Relaxed structures: Ge2Si3

One point defect at a time was put into Ge2Si3: Si vacancy (site 1 of 6); Ge vacancy (next to 4 Si); Li interstitial. The perfect cell has 30 atoms. Its lattice was held, and the atoms relaxed.

Ge2Si3 (Cm), relaxed in PBE (GPAW):
{"group": "Cm", "cell": {"a": 13.088, "b": 3.955, "c": 9.661, "beta": 119.51}, "sites": [["Ge", "2a", 0.0962, 0.5, 0.6473], ["Ge", "2a", 0.1977, 0, 0.2972], ["Ge", "2a", 0.3014, 0.5, 0.6978], ["Ge", "2a", 0.4051, 0, 0.8579], ["Si", "2a", 0.105, 0.5, 0.9043], ["Si", "2a", 0.2014, 0, 0.0474], ["Si", "2a", 0.3005, 0.5, 0.4468], ["Si", "2a", 0.4002, 0, 0.1059], ["Si", "2a", 0.496, 0.5, 0.4951], ["Si", "2a", 0.4965, 0.5, 0.2501]]}

A neutral Si vacancy (site 1 of 6) in Ge2Si3 (Cm), 30-atom cell, relaxed in PBE (GPAW):
29
Lattice="-6.5442 5.9324 -0.0005 6.5442 5.9324 0.0005 4.7587 0 -8.4076" pbc="T T T"
Si 2.967 1.954 -7.637
Si 2.967 5.956 -7.637
Si 2.847 9.887 -7.573
Ge 5.346 2.057 -7.152
Ge 5.346 5.853 -7.152
Ge 5.291 9.887 -7.214
Ge -0.619 5.933 -5.877
Ge 5.925 7.909 -5.877
Ge 1.871 1.983 -5.459
Ge 5.587 3.955 -5.478
Ge 1.871 5.927 -5.459
Ge 1.666 9.887 -5.383
Si 2.665 3.955 -4.245
Si -4.141 5.929 -4.152
Si 2.403 7.914 -4.152
Si -1.794 5.974 -3.762
Si 4.751 7.868 -3.762
Ge 5.329 5.768 -2.604
Ge -1.215 8.075 -2.604
Ge -1.106 3.955 -2.533
Si 1.359 3.955 -2.178
Si -5.346 5.935 -2.098
Si 1.198 7.907 -2.097
Si 1.81 2.002 -0.875
Si 1.81 5.908 -0.875
Si 1.818 9.887 -0.902
Si -2.37 3.955 -0.415
Si 4.146 5.91 -0.449
Si -2.398 7.932 -0.449

A neutral Ge vacancy (next to 4 Si) in Ge2Si3 (Cm), 30-atom cell, spin-polarized, relaxed in PBE (GPAW):
29
Lattice="-6.5442 5.9324 -0.0005 6.5442 5.9324 0.0005 4.7587 0 -8.4076" pbc="T T T"
Si 2.908 5.968 -7.685
Si 2.908 9.851 -7.685
Si 2.938 1.977 -7.592
Ge 5.363 1.977 -7.187
Ge 5.295 5.912 -7.203
Ge 5.295 9.908 -7.203
Ge 5.901 7.91 -5.875
Ge 5.905 3.94 -5.776
Ge -0.64 5.947 -5.777
Ge 1.842 5.931 -5.47
Ge 1.842 9.889 -5.47
Ge 1.819 1.977 -5.425
Si 2.381 7.91 -4.167
Si 2.476 3.937 -4.144
Si -4.068 5.951 -4.144
Si 4.719 7.91 -3.759
Si 4.797 3.762 -3.593
Si -1.747 6.126 -3.594
Ge -1.185 3.997 -2.512
Ge 5.36 5.89 -2.511
Si 1.232 3.953 -2.111
Si -5.312 5.935 -2.111
Si 1.119 7.91 -2.144
Si 1.846 1.977 -0.905
Si 1.769 5.952 -0.912
Si 1.769 9.868 -0.912
Si -2.339 7.91 -0.62
Si -2.419 3.935 -0.411
Si 4.125 5.952 -0.41

A neutral Li interstitial in Ge2Si3 (Cm), 30-atom cell, relaxed in PBE (GPAW):
31
Lattice="-6.5442 5.9324 -0.0005 6.5442 5.9324 0.0005 4.7587 0 -8.4076" pbc="T T T"
Si 2.907 1.919 -7.653
Si 2.907 5.991 -7.653
Si 2.941 9.887 -7.615
Ge 5.33 1.965 -7.217
Ge 5.33 5.945 -7.217
Ge 5.325 9.887 -7.227
Li 3.552 3.955 -6.318
Ge -0.641 5.92 -5.861
Ge 5.903 7.922 -5.861
Ge 6.023 3.955 -5.85
Ge 1.804 1.963 -5.443
Ge 1.804 5.947 -5.443
Ge 1.906 9.887 -5.426
Si 2.373 3.955 -4.098
Si -4.123 5.944 -4.145
Si 2.422 7.899 -4.144
Si 4.734 3.955 -3.753
Si -1.807 5.936 -3.745
Si 4.737 7.906 -3.744
Ge -1.188 3.955 -2.497
Ge 5.377 5.93 -2.506
Ge -1.167 7.912 -2.507
Si 1.203 3.955 -2.057
Si -5.306 5.927 -2.098
Si 1.238 7.916 -2.097
Si 1.8 1.97 -0.899
Si 1.8 5.94 -0.899
Si 1.809 9.887 -0.896
Si -2.423 3.955 -0.405
Si 4.116 5.89 -0.427
Si -2.428 7.952 -0.428
